Relaxed structures: HfZr2TiN2

One point defect at a time was put into HfZr2TiN2: Ti vacancy; Hf vacancy. The perfect cell has 24 atoms. Its lattice was held, and the atoms relaxed.

A neutral Ti vacancy in HfZr2TiN2 (Amm2), 24-atom cell, relaxed in PBE (VASP):
{"group": "Imm2", "cell": {"a": 7.69, "b": 12.917, "c": 7.292}, "sites": [["Hf", "2a", 0, 0, 0.3208], ["Hf", "2b", 0, 0.5, 0.2989], ["Hf", "4d", 0, 0.2561, 0.2914], ["N", "2a", 0, 0, 0.0089], ["N", "2b", 0, 0.5, 0.9961], ["N", "4d", 0, 0.1314, 0.5127], ["N", "4d", 0, 0.2476, 0.9824], ["N", "4d", 0, 0.376, 0.5104], ["Ti", "2b", 0, 0.5, 0.7038], ["Ti", "4d", 0, 0.2567, 0.6935], ["Zr", "8e", 0.2025, 0.1211, 0.9988], ["Zr", "8e", 0.208, 0.3728, 0.9986]]}

A neutral Hf vacancy in HfZr2TiN2 (Amm2), 24-atom cell, relaxed in PBE (VASP):
{"group": "Imm2", "cell": {"a": 7.69, "b": 12.917, "c": 7.292}, "sites": [["Hf", "2a", 0, 0, 0.2931], ["Hf", "4d", 0, 0.2457, 0.3034], ["N", "2a", 0, 0, 0.9839], ["N", "2b", 0, 0.5, 0.9783], ["N", "4d", 0, 0.1239, 0.5096], ["N", "4d", 0, 0.2524, 0.9994], ["N", "4d", 0, 0.3711, 0.5195], ["Ti", "2a", 0, 0, 0.6984], ["Ti", "2b", 0, 0.5, 0.6786], ["Ti", "4d", 0, 0.2412, 0.7061], ["Zr", "8e", 0.2041, 0.3792, 0.0032], ["Zr", "8e", 0.2087, 0.126, 0.9953]]}
